Relaxed structures: ZrTiGeSi3

Films of ZrTiGeSi3 with (100) faces were cut to different thicknesses. Each has the bulk's composition, and bare surfaces. Indices refer to the conventional cell of the ordered crystal (C2). The in-plane lattice was held at the bulk's, and all atoms relaxed.

The (100) surface of ZrTiGeSi3 (C2), 4.3 Å film, relaxed in LDA (CP2K):
12
Lattice="8.4536 0 0 0 5.0065 0 0 0 15.1656" pbc="T T F"
Ge 2.783 1.081 6.424
Si 4.414 4.056 6.396
Zr 0.1 1.23 6.53
Si 6.018 2.286 6.465
Si 7.948 3.765 6.515
Ti 1.984 3.548 7.218
Ti 6.211 0.078 7.947
Zr 4.327 2.396 8.636
Si 1.791 1.341 8.7
Ge 7.01 2.546 8.742
Si 3.721 4.868 8.65
Si 0.187 4.577 8.77

The (100) surface of ZrTiGeSi3 (C2), 8.7 Å film, relaxed in LDA (CP2K):
24
Lattice="8.4536 0 0 0 5.0065 0 0 0 19.4967" pbc="T T F"
Ge 2.757 1.266 6.377
Zr 0.088 1.2 6.505
Si 5.882 1.486 6.509
Si 7.948 3.735 6.735
Ti 2.118 3.736 6.755
Si 4.583 4.515 6.772
Zr 4.25 2.443 8.507
Ge 7.077 2.441 8.628
Ti 6.357 4.92 8.64
Si 1.365 2.34 8.72
Si 0.774 4.896 8.741
Si 3.297 4.965 8.803
Si 7.523 1.08 10.693
Si 5.001 1.148 10.755
Si 5.592 3.704 10.777
Ti 2.13 1.124 10.856
Ge 2.85 3.603 10.869
Zr 0.023 3.601 10.99
Si 0.356 1.529 12.725
Ti 6.345 2.308 12.741
Si 3.721 2.309 12.761
Si 1.655 4.558 12.988
Zr 4.314 4.844 12.991
Ge 6.983 4.778 13.12
